Orthorhombic CaCdCu4O6 from first principles

This crystal was modelled from CaCu2O3 (Pmmn) by replacing 50% of the Ca by Cd in an ordered pattern.

How was it computed?
Our DFT code relaxed the cell in r2SCAN, with our DFT code's soft PAW datasets, plane waves to 500 eV, Gaussian smearing of 0.1 eV. A copy was also relaxed with the hybrid HSE06 (our DFT code) and PBEsol (our DFT code).

Computing times, on virtual CPUs of a shared AMD EPYC server
Method | k-points | One run
r2SCAN (our DFT code) | 7×3×8 | 90 s on 1 CPU
PBEsol (our DFT code) | 7×3×8 | 61 s on 1 CPU
SCAN (VASP) | 7×3×8 | not given
HISS (our DFT code) | 7×3×8 | 2.3 min on 4 CPUs
HSE06 (our DFT code) | 7×3×8 | 2.1 min on 4 CPUs
PBEsol+DMFT (w2dynamics) | 10×8×4 | not given
One run is the wall time to compute the 12-atom cell from scratch, at fixed geometry with those k-points, plus any analysis of its bands, orbitals and charges, which differs between methods. DMFT's k-points and times are for primitive cells, which can have fewer atoms, and one run covers its bands and all the iterations of its loop.

HSE06 tends to make a metal's bands too wide and its moments too large, so a GGA is often nearer to measurement. The density of states is a broadened average over interpolated bands, and can be 20% or more from the value at the Fermi level itself. The k-mesh alone can make changes of about 3% in the density of states, so its trend here is hardly resolved.

Where are the atoms?
data_CaCdCu4O6
_symmetry_space_group_name_H-M 'Pmm2'
_symmetry_Int_Tables_number 25
_cell_length_a 4.04
_cell_length_b 10.014
_cell_length_c 3.554
_cell_angle_alpha 90
_cell_angle_beta 90
_cell_angle_gamma 90
loop_
_atom_site_label
_atom_site_fract_x
_atom_site_fract_y
_atom_site_fract_z
O1 0 0.5 0.1331
O2 0.5 0 0.8927
O3 0 0.1642 0.5973
O4 0.5 0.3308 0.3927
Cd1 0 0 0.1399
Ca1 0.5 0.5 0.8661
Cu1 0 0.3331 0.3634
Cu2 0.5 0.1623 0.6306

What is known of its stability?
At 0 K, r2SCAN finds no imaginary vibration at the zone centre.

What does the calculation predict?
Property | r2SCAN | HSE06 | PBEsol
Formation energy (eV/atom) | −1.193 | −0.940 | −1.059
Volume per atom (Å³) | 11.98 | 12.16 | 11.91
Bulk modulus (GPa) | n/a | 81 | 78
Density of states within 0.4 eV of E_F (states/eV per atom) | 0.28 | 0.20 | 0.29
Shear modulus (GPa) | n/a | 34 | 28
Debye temperature from elasticity (K) | n/a | 351 | 319

It has no band gap in r2SCAN, and the states at the Fermi level are mainly Cu d and O p. It has none in HISS or HSE06 either. Dynamical mean-field theory (PBEsol+DMFT in w2dynamics; U = 9.4 eV and J = 0.98 eV on Cu d; a static U of 8 eV on O p) describes the paramagnet at 600 K. Such results depend on U and J, and a gap is typically 0.6 eV off. The paramagnet is an insulator, whose states are 57% Cu d just below the gap and 78% just above. It has a gap of about 1.9 eV and unscreened d moments of up to 0.8 μB.